Relaxed structures: PtTlSe

In PtTlSe, every Pt atom was replaced by Ni or Pd. Each began in the structure of PtTlSe, and the atoms and the lattice relaxed within its symmetry.

PtTlSe (C2/m), relaxed in PBEsol:
{"group": "C2/m", "cell": {"a": 12.186, "b": 3.737, "c": 6.455, "beta": 94.25}, "sites": [["Pt", "2a", 0, 0, 0], ["Pt", "2d", 0, 0.5, 0.5], ["Se", "4i", 0.0984, 0.5, 0.842], ["Tl", "4i", 0.1547, 0, 0.3606]]}

NiTlSe (C2/m), relaxed in PBEsol:
{"group": "C2/m", "cell": {"a": 11.916, "b": 3.562, "c": 5.952, "beta": 90.54}, "sites": [["Ni", "2a", 0, 0, 0], ["Ni", "2d", 0, 0.5, 0.5], ["Se", "4i", 0.0951, 0.5, 0.8334], ["Tl", "4i", 0.1548, 0, 0.3441]]}

PdTlSe (C2/m), unstable to distortion according to a learned potential, relaxed in PBEsol (doubtful: it relaxed to a cell whose proportions differ from the given one's by over 8%):
{"group": "C2/m", "cell": {"a": 12.482, "b": 3.733, "c": 6.063, "beta": 91.38}, "sites": [["Pd", "2a", 0, 0, 0], ["Pd", "2d", 0, 0.5, 0.5], ["Se", "4i", 0.105, 0.5, 0.8451], ["Tl", "4i", 0.1571, 0, 0.3546]]}

NiTlSe (C2/m), held on the lattice of PtTlSe, relaxed in r2SCAN:
{"group": "C2/m", "cell": {"a": 12.983, "b": 3.748, "c": 6.465, "beta": 94.5}, "sites": [["Ni", "2a", 0, 0, 0], ["Ni", "2d", 0, 0.5, 0.5], ["Se", "4i", 0.0758, 0.5, 0.8304], ["Tl", "4i", 0.1404, 0, 0.3671]]}

NiTlSe (C2/m), held on the lattice of PtTlSe, relaxed in PBEsol:
{"group": "C2/m", "cell": {"a": 12.186, "b": 3.737, "c": 6.455, "beta": 94.25}, "sites": [["Ni", "2a", 0, 0, 0], ["Ni", "2d", 0, 0.5, 0.5], ["Se", "4i", 0.0793, 0.5, 0.832], ["Tl", "4i", 0.1464, 0, 0.3633]]}
